Relaxed structures: GaScIn2N4

Biaxial strain was applied to GaScIn2N4 in the (100) plane. Positive strain is tensile. Indices refer to the conventional cell of the ordered crystal (Cm). The atoms and the rest of the lattice relaxed, so that the only stress is the imposed one.

GaScIn2N4 (Cm), relaxed in HSE06:
{"group": "Cm", "cell": {"a": 10.523, "b": 3.195, "c": 5.526, "beta": 99.83}, "sites": [["Ga", "2a", 0.0031, 0, 0.0028], ["In", "2a", 0.2497, 0.5, 0.2468], ["In", "2a", 0.4985, 0, 0.5012], ["N", "2a", 0.1201, 0.5, 0.8781], ["N", "2a", 0.1215, 0, 0.3605], ["N", "2a", 0.3722, 0.5, 0.6405], ["N", "2a", 0.3827, 0, 0.1134], ["Sc", "2a", 0.2521, 0, 0.7567]]}

GaScIn2N4 (Cm), -2% biaxial strain in the (100) plane, relaxed in HSE06:
{"group": "Cm", "cell": {"a": 10.616, "b": 3.131, "c": 5.416, "beta": 99.45}, "sites": [["Ga", "2a", 0.4968, 0.5, 0.9964], ["In", "2a", 0.0017, 0.5, 0.4984], ["In", "2a", 0.2494, 0, 0.7531], ["N", "2a", 0.1163, 0.5, 0.8875], ["N", "2a", 0.1283, 0, 0.3607], ["N", "2a", 0.3779, 0.5, 0.6371], ["N", "2a", 0.3803, 0, 0.1208], ["Sc", "2a", 0.2492, 0.5, 0.2461]]}

GaScIn2N4 (Cm), -2% biaxial strain in the (100) plane, relaxed in PBEsol:
{"group": "Cm", "cell": {"a": 10.624, "b": 3.136, "c": 5.417, "beta": 99.36}, "sites": [["Ga", "2a", 0.4962, 0.5, 0.9965], ["In", "2a", 0.0021, 0.5, 0.4983], ["In", "2a", 0.249, 0, 0.7531], ["N", "2a", 0.116, 0.5, 0.8883], ["N", "2a", 0.1288, 0, 0.3589], ["N", "2a", 0.3779, 0.5, 0.6374], ["N", "2a", 0.3802, 0, 0.1213], ["Sc", "2a", 0.2496, 0.5, 0.2462]]}

GaScIn2N4 (Cm), -2% biaxial strain in the (100) plane, relaxed in r2SCAN:
{"group": "Cm", "cell": {"a": 10.647, "b": 3.141, "c": 5.432, "beta": 99.45}, "sites": [["Ga", "2a", 0.4967, 0.5, 0.9965], ["In", "2a", 0.0016, 0.5, 0.4984], ["In", "2a", 0.2494, 0, 0.7531], ["N", "2a", 0.1162, 0.5, 0.8875], ["N", "2a", 0.1283, 0, 0.3603], ["N", "2a", 0.3781, 0.5, 0.6376], ["N", "2a", 0.3806, 0, 0.1208], ["Sc", "2a", 0.2491, 0.5, 0.2457]]}

GaScIn2N4 (Cm), -1% biaxial strain in the (100) plane, relaxed in HSE06:
{"group": "Cm", "cell": {"a": 10.569, "b": 3.163, "c": 5.471, "beta": 99.64}, "sites": [["Ga", "2a", 0.4969, 0.5, 0.9968], ["In", "2a", 0.0016, 0.5, 0.4986], ["In", "2a", 0.2498, 0, 0.7531], ["N", "2a", 0.1168, 0.5, 0.887], ["N", "2a", 0.128, 0, 0.3601], ["N", "2a", 0.3782, 0.5, 0.6382], ["N", "2a", 0.3801, 0, 0.1213], ["Sc", "2a", 0.2486, 0.5, 0.2448]]}

GaScIn2N4 (Cm), -1% biaxial strain in the (100) plane, relaxed in PBEsol:
{"group": "Cm", "cell": {"a": 10.572, "b": 3.168, "c": 5.472, "beta": 99.56}, "sites": [["Ga", "2a", 0.4963, 0.5, 0.9971], ["In", "2a", 0.002, 0.5, 0.4985], ["In", "2a", 0.2494, 0, 0.7531], ["N", "2a", 0.1165, 0.5, 0.8878], ["N", "2a", 0.1285, 0, 0.3583], ["N", "2a", 0.3782, 0.5, 0.6386], ["N", "2a", 0.38, 0, 0.1219], ["Sc", "2a", 0.249, 0.5, 0.2447]]}

GaScIn2N4 (Cm), -1% biaxial strain in the (100) plane, relaxed in r2SCAN:
{"group": "Cm", "cell": {"a": 10.599, "b": 3.173, "c": 5.487, "beta": 99.64}, "sites": [["Ga", "2a", 0.4967, 0.5, 0.997], ["In", "2a", 0.0015, 0.5, 0.4986], ["In", "2a", 0.2498, 0, 0.7531], ["N", "2a", 0.1168, 0.5, 0.8871], ["N", "2a", 0.128, 0, 0.3598], ["N", "2a", 0.3783, 0.5, 0.6388], ["N", "2a", 0.3804, 0, 0.1213], ["Sc", "2a", 0.2484, 0.5, 0.2443]]}

GaScIn2N4 (Cm), +1% biaxial strain in the (100) plane, relaxed in HSE06:
{"group": "Cm", "cell": {"a": 10.478, "b": 3.227, "c": 5.581, "beta": 100.01}, "sites": [["Ga", "2a", 0.0032, 0, 0.0024], ["In", "2a", 0.2493, 0.5, 0.2466], ["In", "2a", 0.4986, 0, 0.501], ["N", "2a", 0.1203, 0.5, 0.8775], ["N", "2a", 0.1212, 0, 0.3588], ["N", "2a", 0.3725, 0.5, 0.6413], ["N", "2a", 0.3821, 0, 0.1139], ["Sc", "2a", 0.2529, 0, 0.7585]]}

GaScIn2N4 (Cm), +1% biaxial strain in the (100) plane, relaxed in PBEsol:
{"group": "Cm", "cell": {"a": 10.473, "b": 3.232, "c": 5.582, "beta": 99.98}, "sites": [["Ga", "2a", 0.0036, 0, 0.0015], ["In", "2a", 0.2497, 0.5, 0.2468], ["In", "2a", 0.4982, 0, 0.501], ["N", "2a", 0.1204, 0.5, 0.8767], ["N", "2a", 0.1211, 0, 0.3581], ["N", "2a", 0.3721, 0.5, 0.6435], ["N", "2a", 0.3822, 0, 0.1135], ["Sc", "2a", 0.2526, 0, 0.759]]}

GaScIn2N4 (Cm), +1% biaxial strain in the (100) plane, relaxed in r2SCAN:
{"group": "Cm", "cell": {"a": 10.508, "b": 3.238, "c": 5.598, "beta": 100.02}, "sites": [["Ga", "2a", 0.0034, 0, 0.002], ["In", "2a", 0.2493, 0.5, 0.2468], ["In", "2a", 0.4987, 0, 0.5009], ["N", "2a", 0.12, 0.5, 0.8775], ["N", "2a", 0.1209, 0, 0.358], ["N", "2a", 0.3725, 0.5, 0.6417], ["N", "2a", 0.382, 0, 0.1139], ["Sc", "2a", 0.2531, 0, 0.7592]]}

GaScIn2N4 (Cm), +2% biaxial strain in the (100) plane, relaxed in HSE06:
{"group": "Cm", "cell": {"a": 10.435, "b": 3.259, "c": 5.637, "beta": 100.2}, "sites": [["Ga", "2a", 0.0034, 0, 0.002], ["In", "2a", 0.2489, 0.5, 0.2465], ["In", "2a", 0.4987, 0, 0.5008], ["N", "2a", 0.1205, 0.5, 0.8767], ["N", "2a", 0.1206, 0, 0.3566], ["N", "2a", 0.3728, 0.5, 0.6423], ["N", "2a", 0.3814, 0, 0.1145], ["Sc", "2a", 0.2538, 0, 0.7607]]}

GaScIn2N4 (Cm), +2% biaxial strain in the (100) plane, relaxed in PBEsol:
{"group": "Cm", "cell": {"a": 10.425, "b": 3.264, "c": 5.638, "beta": 100.18}, "sites": [["Ga", "2a", 0.0038, 0, 0.0006], ["In", "2a", 0.2492, 0.5, 0.2467], ["In", "2a", 0.4983, 0, 0.5007], ["N", "2a", 0.1206, 0, 0.3556], ["N", "2a", 0.1207, 0.5, 0.8757], ["N", "2a", 0.3724, 0.5, 0.6447], ["N", "2a", 0.3814, 0, 0.1144], ["Sc", "2a", 0.2537, 0, 0.7616]]}

GaScIn2N4 (Cm), +2% biaxial strain in the (100) plane, relaxed in r2SCAN:
{"group": "Cm", "cell": {"a": 10.464, "b": 3.27, "c": 5.653, "beta": 100.2}, "sites": [["Ga", "2a", 0.0036, 0, 0.0015], ["In", "2a", 0.2489, 0.5, 0.2467], ["In", "2a", 0.4988, 0, 0.5007], ["N", "2a", 0.1203, 0.5, 0.8767], ["N", "2a", 0.1203, 0, 0.3557], ["N", "2a", 0.3727, 0.5, 0.6427], ["N", "2a", 0.3813, 0, 0.1145], ["Sc", "2a", 0.2541, 0, 0.7616]]}

GaScIn2N4 (Cm), +2% biaxial strain in the (100) plane, other dimensions held, relaxed in HSE06:
{"group": "Cm", "cell": {"a": 10.529, "b": 3.259, "c": 5.637, "beta": 100.02}, "sites": [["Ga", "2a", 0.0041, 0, 0.0033], ["In", "2a", 0.2488, 0.5, 0.2469], ["In", "2a", 0.4986, 0, 0.5009], ["N", "2a", 0.1202, 0, 0.356], ["N", "2a", 0.1203, 0.5, 0.8767], ["N", "2a", 0.3722, 0.5, 0.6408], ["N", "2a", 0.3813, 0, 0.1142], ["Sc", "2a", 0.2544, 0, 0.7612]]}

GaScIn2N4 (Cm), +2% biaxial strain in the (100) plane, other dimensions held, relaxed in PBEsol:
{"group": "Cm", "cell": {"a": 10.528, "b": 3.264, "c": 5.638, "beta": 99.97}, "sites": [["Ga", "2a", 0.0046, 0, 0.0018], ["In", "2a", 0.2491, 0.5, 0.2472], ["In", "2a", 0.4983, 0, 0.5008], ["N", "2a", 0.12, 0, 0.3547], ["N", "2a", 0.1205, 0.5, 0.8756], ["N", "2a", 0.3718, 0.5, 0.6432], ["N", "2a", 0.3812, 0, 0.1141], ["Sc", "2a", 0.2545, 0, 0.7625]]}

GaScIn2N4 (Cm), +2% biaxial strain in the (100) plane, other dimensions held, relaxed in r2SCAN:
{"group": "Cm", "cell": {"a": 10.559, "b": 3.27, "c": 5.653, "beta": 100.02}, "sites": [["Ga", "2a", 0.0044, 0, 0.0028], ["In", "2a", 0.2488, 0.5, 0.2471], ["In", "2a", 0.4988, 0, 0.5008], ["N", "2a", 0.1198, 0, 0.3549], ["N", "2a", 0.1201, 0.5, 0.8766], ["N", "2a", 0.3722, 0.5, 0.6412], ["N", "2a", 0.3811, 0, 0.1143], ["Sc", "2a", 0.2548, 0, 0.7622]]}
